Crystal record: Hf2Nb2TiC5 (R-3m)

The starting structure is that of NbC (Fm-3m), with 1/5 of the Nb replaced by Ti and 2/5 of the Nb replaced by Hf in one ordered arrangement.

VASP relaxed the cell in r2SCAN, with PBE PAW potentials (C, Ti_sv, Nb_sv, Hf_pv), a 520 eV cutoff, Gaussian smearing of 0.1 eV. A copy was also relaxed with PBEsol (VASP) and the machine-learned potential PET-OMAD-S.

Computing times, on virtual CPUs of a shared Intel Xeon server
Method | k-points | One run
r2SCAN (VASP) | 11×11×11 | 2.5 min on 8 CPUs
PBEsol (VASP) | 11×11×11 | 2.1 min on 4 CPUs
TASK (VASP) | 11×11×11 | 23 min on 4 CPUs
PET-OMAD-S | n/a | under 1 s on 1 CPU
One run is the wall time to compute the 10-atom cell from scratch, at fixed geometry with those k-points, plus any analysis of its bands, orbitals and charges, which differs between methods.

The formation energy's elemental references include diamond-cubic C. The density of states is a broadened average over interpolated bands, and can be 20% or more from the value at the Fermi level itself. The k-mesh alone can make changes of about 3% in the density of states, so its trend here is hardly resolved.

Formation energy (eV/atom): r2SCAN gives −0.960, PBEsol gives −0.849, PET-OMAD-S gives −0.851
Bulk modulus (GPa): PET-OMAD-S gives 251
Density of states within 0.4 eV of E_F (states/eV per atom): r2SCAN gives 0.23, PBEsol gives 0.26

At 0 K, PET-OMAD-S finds no imaginary vibration in a supercell of 40 atoms.

{"space_group": "R-3m (No. 166, hexagonal axes)", "abc_angstrom": [3.195, 3.195, 39.05], "angles": [90, 90, 120], "sites": [["C", "6c", 0, 0, 0.3016], ["C", "6c", 0, 0, 0.1009], ["C", "3b", 0, 0, 0.5], ["Ti", "3a", 0, 0, 0], ["Nb", "6c", 0, 0, 0.1992], ["Hf", "6c", 0, 0, 0.3991]]}